Relaxed structures: Sr2PdZn3Ga4

In Sr2PdZn3Ga4, one Ga atom in 12 (site 2 of 3) was replaced by Al, Ge or Pb. All runs used one cell of 30 atoms, in which the atoms and the lattice relaxed.

Sr2PdZn3Ga4 (C222), relaxed in PBEsol:
{"group": "C222", "cell": {"a": 6.169, "b": 6.19, "c": 10.342}, "sites": [["Ga", "2c", 0, 0.5, 0.5], ["Ga", "2d", 0, 0, 0.5], ["Ga", "4k", 0.25, 0.25, 0.8787], ["Pd", "2a", 0, 0, 0], ["Sr", "4k", 0.25, 0.25, 0.2475], ["Zn", "2b", 0, 0.5, 0], ["Zn", "4k", 0.25, 0.25, 0.6336]]}

Sr2PdZn3Ga4 (C222), relaxed in r2SCAN:
{"group": "C222", "cell": {"a": 6.235, "b": 6.242, "c": 10.397}, "sites": [["Ga", "2c", 0, 0.5, 0.5], ["Ga", "2d", 0, 0, 0.5], ["Ga", "4k", 0.25, 0.25, 0.8802], ["Pd", "2a", 0, 0, 0], ["Sr", "4k", 0.25, 0.25, 0.2478], ["Zn", "2b", 0, 0.5, 0], ["Zn", "4k", 0.25, 0.25, 0.633]]}

Sr2PdZn3Ga4 (C222), relaxed in HSE06:
{"group": "C222", "cell": {"a": 6.303, "b": 6.31, "c": 10.462}, "sites": [["Ga", "2c", 0, 0.5, 0.5], ["Ga", "2d", 0, 0, 0.5], ["Ga", "4k", 0.25, 0.25, 0.1171], ["Pd", "2a", 0, 0, 0], ["Sr", "4k", 0.25, 0.25, 0.7531], ["Zn", "2b", 0, 0.5, 0], ["Zn", "4k", 0.25, 0.25, 0.365]]}

Al substituting for Ga (site 2 of 3) in Sr2PdZn3Ga4 (C222), 1 in 12, relaxed in PBEsol:
{"group": "C222", "cell": {"a": 6.16, "b": 18.47, "c": 10.409}, "sites": [["Al", "2d", 0, 0, 0.5], ["Ga", "2c", 0, 0.5, 0.5], ["Ga", "4h", 0, 0.1613, 0.5], ["Ga", "4h", 0, 0.3379, 0.5], ["Ga", "4k", 0.25, 0.25, 0.8684], ["Ga", "8l", 0.2481, 0.4141, 0.1166], ["Pd", "2a", 0, 0, 0], ["Pd", "4g", 0, 0.3281, 0], ["Sr", "4k", 0.25, 0.25, 0.2544], ["Sr", "8l", 0.25, 0.4164, 0.7577], ["Zn", "2b", 0, 0.5, 0], ["Zn", "4g", 0, 0.1721, 0], ["Zn", "4k", 0.25, 0.25, 0.625], ["Zn", "8l", 0.2486, 0.4181, 0.3606]]}

Al substituting for Ga (site 2 of 3) in Sr2PdZn3Ga4 (C222), 1 in 12, relaxed in r2SCAN:
{"group": "C222", "cell": {"a": 6.223, "b": 18.677, "c": 10.446}, "sites": [["Al", "2d", 0, 0, 0.5], ["Ga", "2c", 0, 0.5, 0.5], ["Ga", "4h", 0, 0.1616, 0.5], ["Ga", "4h", 0, 0.3374, 0.5], ["Ga", "4k", 0.25, 0.25, 0.8719], ["Ga", "8l", 0.2484, 0.4145, 0.1159], ["Pd", "2a", 0, 0, 0], ["Pd", "4g", 0, 0.329, 0], ["Sr", "4k", 0.25, 0.25, 0.254], ["Sr", "8l", 0.2498, 0.4163, 0.7568], ["Zn", "2b", 0, 0.5, 0], ["Zn", "4g", 0, 0.1711, 0], ["Zn", "4k", 0.25, 0.25, 0.6256], ["Zn", "8l", 0.2487, 0.4179, 0.3621]]}

Al substituting for Ga (site 2 of 3) in Sr2PdZn3Ga4 (C222), 1 in 12, relaxed in HSE06:
{"group": "C222", "cell": {"a": 6.289, "b": 18.948, "c": 10.48}, "sites": [["Al", "2d", 0, 0, 0.5], ["Ga", "2c", 0, 0.5, 0.5], ["Ga", "4h", 0, 0.1606, 0.5], ["Ga", "4h", 0, 0.3385, 0.5], ["Ga", "4k", 0.25, 0.25, 0.8719], ["Ga", "8l", 0.2484, 0.4138, 0.1116], ["Pd", "2a", 0, 0, 0], ["Pd", "4g", 0, 0.3279, 0], ["Sr", "4k", 0.25, 0.25, 0.2551], ["Sr", "8l", 0.2495, 0.0837, 0.7578], ["Zn", "2b", 0, 0.5, 0], ["Zn", "4g", 0, 0.1727, 0], ["Zn", "4k", 0.25, 0.25, 0.6248], ["Zn", "8l", 0.2489, 0.4183, 0.3594]]}

Ge substituting for Ga (site 2 of 3) in Sr2PdZn3Ga4 (C222), 1 in 12, relaxed in PBEsol:
{"group": "C222", "cell": {"a": 6.148, "b": 18.525, "c": 10.388}, "sites": [["Ga", "2c", 0, 0.5, 0.5], ["Ga", "4h", 0, 0.1718, 0.5], ["Ga", "4h", 0, 0.3292, 0.5], ["Ga", "4k", 0.25, 0.25, 0.8897], ["Ga", "8l", 0.2482, 0.0806, 0.1272], ["Ge", "2d", 0, 0, 0.5], ["Pd", "2a", 0, 0, 0], ["Pd", "4g", 0, 0.3395, 0], ["Sr", "4k", 0.25, 0.25, 0.2392], ["Sr", "8l", 0.2497, 0.4168, 0.7491], ["Zn", "2b", 0, 0.5, 0], ["Zn", "4g", 0, 0.1603, 0], ["Zn", "4k", 0.25, 0.25, 0.6439], ["Zn", "8l", 0.2498, 0.0854, 0.3698]]}

Ge substituting for Ga (site 2 of 3) in Sr2PdZn3Ga4 (C222), 1 in 12, relaxed in r2SCAN:
{"group": "C222", "cell": {"a": 6.206, "b": 18.716, "c": 10.441}, "sites": [["Ga", "2c", 0, 0.5, 0.5], ["Ga", "4h", 0, 0.1716, 0.5], ["Ga", "4h", 0, 0.3296, 0.5], ["Ga", "4k", 0.25, 0.25, 0.8884], ["Ga", "8l", 0.2482, 0.0812, 0.1244], ["Ge", "2d", 0, 0, 0.5], ["Pd", "2a", 0, 0, 0], ["Pd", "4g", 0, 0.338, 0], ["Sr", "4k", 0.25, 0.25, 0.2408], ["Sr", "8l", 0.2496, 0.417, 0.7495], ["Zn", "2b", 0, 0.5, 0], ["Zn", "4g", 0, 0.1619, 0], ["Zn", "4k", 0.25, 0.25, 0.6417], ["Zn", "8l", 0.2496, 0.0851, 0.3697]]}

Ge substituting for Ga (site 2 of 3) in Sr2PdZn3Ga4 (C222), 1 in 12, relaxed in HSE06:
{"group": "C222", "cell": {"a": 6.25, "b": 18.96, "c": 10.507}, "sites": [["Ga", "2c", 0, 0.5, 0.5], ["Ga", "4h", 0, 0.173, 0.5], ["Ga", "4h", 0, 0.3282, 0.5], ["Ga", "4k", 0.25, 0.25, 0.8965], ["Ga", "8l", 0.2478, 0.0798, 0.1245], ["Ge", "2d", 0, 0, 0.5], ["Pd", "2a", 0, 0, 0], ["Pd", "4g", 0, 0.3407, 0], ["Sr", "4k", 0.25, 0.25, 0.2377], ["Sr", "8l", 0.2492, 0.4171, 0.749], ["Zn", "2b", 0, 0.5, 0], ["Zn", "4g", 0, 0.159, 0], ["Zn", "4k", 0.25, 0.25, 0.6473], ["Zn", "8l", 0.2486, 0.0854, 0.3698]]}

Pb substituting for Ga (site 2 of 3) in Sr2PdZn3Ga4 (C222), 1 in 12, relaxed in PBEsol:
{"group": "C222", "cell": {"a": 6.212, "b": 18.621, "c": 10.454}, "sites": [["Ga", "2c", 0, 0.5, 0.5], ["Ga", "4h", 0, 0.1706, 0.5], ["Ga", "4h", 0, 0.3294, 0.5], ["Ga", "4k", 0.25, 0.25, 0.8817], ["Ga", "8l", 0.25, 0.417, 0.1197], ["Pb", "2d", 0, 0, 0.5], ["Pd", "2a", 0, 0, 0], ["Pd", "4g", 0, 0.3339, 0], ["Sr", "4k", 0.25, 0.25, 0.2417], ["Sr", "8l", 0.2492, 0.0841, 0.7572], ["Zn", "2b", 0, 0.5, 0], ["Zn", "4g", 0, 0.1661, 0], ["Zn", "4k", 0.25, 0.25, 0.6393], ["Zn", "8l", 0.2334, 0.4101, 0.3601]]}

Pb substituting for Ga (site 2 of 3) in Sr2PdZn3Ga4 (C222), 1 in 12, relaxed in r2SCAN:
{"group": "C222", "cell": {"a": 6.263, "b": 18.829, "c": 10.505}, "sites": [["Ga", "2c", 0, 0.5, 0.5], ["Ga", "4h", 0, 0.1708, 0.5], ["Ga", "4h", 0, 0.3296, 0.5], ["Ga", "4k", 0.25, 0.25, 0.8822], ["Ga", "8l", 0.2496, 0.4167, 0.118], ["Pb", "2d", 0, 0, 0.5], ["Pd", "2a", 0, 0, 0], ["Pd", "4g", 0, 0.3334, 0], ["Sr", "4k", 0.25, 0.25, 0.2426], ["Sr", "8l", 0.2491, 0.0841, 0.7569], ["Zn", "2b", 0, 0.5, 0], ["Zn", "4g", 0, 0.1666, 0], ["Zn", "4k", 0.25, 0.25, 0.638], ["Zn", "8l", 0.2337, 0.4103, 0.3605]]}

Pb substituting for Ga (site 2 of 3) in Sr2PdZn3Ga4 (C222), 1 in 12, relaxed in HSE06:
{"group": "C222", "cell": {"a": 6.318, "b": 19.08, "c": 10.559}, "sites": [["Ga", "2c", 0, 0.5, 0.5], ["Ga", "4h", 0, 0.1706, 0.5], ["Ga", "4h", 0, 0.3298, 0.5], ["Ga", "4k", 0.25, 0.25, 0.8849], ["Ga", "8l", 0.2497, 0.4167, 0.1151], ["Pb", "2d", 0, 0, 0.5], ["Pd", "2a", 0, 0, 0], ["Pd", "4g", 0, 0.3334, 0], ["Sr", "4k", 0.25, 0.25, 0.2419], ["Sr", "8l", 0.2489, 0.084, 0.7577], ["Zn", "2b", 0, 0.5, 0], ["Zn", "4g", 0, 0.1667, 0], ["Zn", "4k", 0.25, 0.25, 0.64], ["Zn", "8l", 0.2348, 0.4106, 0.3589]]}
